Relaxed structures: PtCu

A uniaxial stress strained PtCu along [100]. Positive strain is tensile. The atoms and the rest of the lattice relaxed, so that the only stress is the imposed one.

PtCu (P4mm), relaxed in LDA (VASP):
{"group": "P4mm", "cell": {"a": 2.725, "c": 10.469}, "sites": [["Cu", "1a", 0, 0, 0.016], ["Cu", "1b", 0.5, 0.5, 0.1591], ["Cu", "1b", 0.5, 0.5, 0.4914], ["Pt", "1a", 0, 0, 0.3241], ["Pt", "1a", 0, 0, 0.659], ["Pt", "1b", 0.5, 0.5, 0.8504]]}

PtCu (P4mm), -1.5% uniaxial strain along [100], relaxed in LDA (VASP):
{"group": "Pmm2", "cell": {"a": 2.684, "b": 2.718, "c": 10.626}, "sites": [["Cu", "1a", 0, 0, 0.0153], ["Cu", "1d", 0.5, 0.5, 0.1595], ["Cu", "1d", 0.5, 0.5, 0.4917], ["Pt", "1a", 0, 0, 0.3245], ["Pt", "1a", 0, 0, 0.6593], ["Pt", "1d", 0.5, 0.5, 0.8497]]}

PtCu (P4mm), -3% uniaxial strain along [100], relaxed in LDA (VASP):
{"group": "Pmm2", "cell": {"a": 2.643, "b": 2.713, "c": 10.78}, "sites": [["Cu", "1a", 0, 0, 0.0148], ["Cu", "1d", 0.5, 0.5, 0.1598], ["Cu", "1d", 0.5, 0.5, 0.492], ["Pt", "1a", 0, 0, 0.3248], ["Pt", "1a", 0, 0, 0.6595], ["Pt", "1d", 0.5, 0.5, 0.8491]]}

PtCu (P4mm), -4.5% uniaxial strain along [100], relaxed in LDA (VASP):
{"group": "Pmm2", "cell": {"a": 2.602, "b": 2.71, "c": 10.923}, "sites": [["Cu", "1a", 0, 0, 0.0143], ["Cu", "1d", 0.5, 0.5, 0.1601], ["Cu", "1d", 0.5, 0.5, 0.4922], ["Pt", "1a", 0, 0, 0.325], ["Pt", "1a", 0, 0, 0.6598], ["Pt", "1d", 0.5, 0.5, 0.8486]]}

PtCu (P4mm), -4.5% uniaxial strain along [100], other dimensions held, relaxed in LDA (VASP):
{"group": "Pmm2", "cell": {"a": 2.602, "b": 2.725, "c": 10.467}, "sites": [["Cu", "1a", 0, 0, 0.0165], ["Cu", "1d", 0.5, 0.5, 0.1587], ["Cu", "1d", 0.5, 0.5, 0.4913], ["Pt", "1a", 0, 0, 0.324], ["Pt", "1a", 0, 0, 0.6589], ["Pt", "1d", 0.5, 0.5, 0.8506]]}
